Computed properties of K4AuCuAs2 (C2/m)

The starting structure is a calculated one from the Open Quantum Materials Database.

Method
Structure relaxed by r2SCAN in the program VASP. Relaxed separately: the hybrid HSE06 (VASP), PBEsol (GPAW) and the machine-learned potential MACE-MPA-0.

Computing times, on virtual CPUs of a shared AMD EPYC server
Method | k-points | One run
r2SCAN (VASP) | 4×4×4 | not given
r2SCAN (GPAW) | 4×4×4 | 6.6 min on 4 CPUs
PBEsol (GPAW) | 4×4×4 | 4.4 min on 2 CPUs
MS1 (VASP) | 4×4×4 | not given
SCAN (GPAW) | 4×4×4 | 7.5 min on 4 CPUs
DD-RSH-CAM (VASP) | 3×3×3 | not given
HSE06 (VASP) | 3×3×3 | not given
MACE-MPA-0 | n/a | under 1 s on 1 CPU
One run is the wall time to compute the 8-atom cell from scratch, at fixed geometry with those k-points, plus any analysis of its bands, orbitals and charges, which differs between methods. One run of DD-RSH-CAM (VASP) leaves out the run for its permittivity. Semilocal runs correct the energies, forces and stresses of HSE06 (VASP) for a coarse k-mesh, and a single run's time leaves them out.

The HSE06 k-mesh is coarse, which can put its gap about 0.05 eV off.

Structure
The crystal is monoclinic (C2/m). Its primitive cell in POSCAR format:
K4AuCuAs2
1.0
3.8179 -4.9912 -0.0078
3.8179 4.9912 -0.0078
-0.1284 0 5.963
K Cu As Au
4 1 2 1
Direct
0.8183 0.4775 0.2533
0.1817 0.5225 0.7467
0.5225 0.1817 0.7467
0.4775 0.8183 0.2533
0 0 0
0.2492 0.2492 0.2341
0.7508 0.7508 0.7659
0 0 0.5

Stability
At 0 K, PBEsol finds no imaginary vibration at the zone centre.

Properties
Band gap (eV): r2SCAN gives 1.30, HSE06 gives 1.72, PBEsol gives 1.02
Formation energy (eV/atom): r2SCAN gives −0.552, HSE06 gives −0.506, PBEsol gives −0.410, MACE-MPA-0 gives −0.444
Volume per atom (Å³): r2SCAN gives 28.41, HSE06 gives 29.09, PBEsol gives 27.75, MACE-MPA-0 gives 29.17
Bulk modulus (GPa): r2SCAN gives 24, PBEsol gives 24, MACE-MPA-0 gives 22
Harmonic-mean electron mass (m_e): r2SCAN gives 0.391, PBEsol gives 0.361
Harmonic-mean hole mass (m_e): r2SCAN gives 1.71, PBEsol gives 1.65
Shear modulus (GPa): r2SCAN gives 12, PBEsol gives 12, MACE-MPA-0 gives 11
Debye temperature from elasticity (K): r2SCAN gives 185, PBEsol gives 181, MACE-MPA-0 gives 178

In r2SCAN the gap is indirect; the valence edge is mainly As p and Cu d.